Relaxed structures: Sn3GeS2Se6

In Sn3GeS2Se6, every Ge atom was replaced by Si or Ti. Each began in the structure of Sn3GeS2Se6, and the atoms and the lattice relaxed within its symmetry.

Sn3SiS2Se6 (P-3m1), held on the lattice of Sn3GeS2Se6, relaxed in PBE+D3(BJ) (VASP):
{"group": "P-3m1", "cell": {"a": 3.741, "c": 23.685}, "sites": [["S", "2d", "1/3", "2/3", 0.4386], ["Se", "2d", "1/3", "2/3", 0.1802], ["Se", "2d", "1/3", "2/3", 0.6825], ["Se", "2d", "1/3", "2/3", 0.9421], ["Si", "1a", 0, 0, 0], ["Sn", "1b", 0, 0, 0.5], ["Sn", "2c", 0, 0, 0.2489]]}
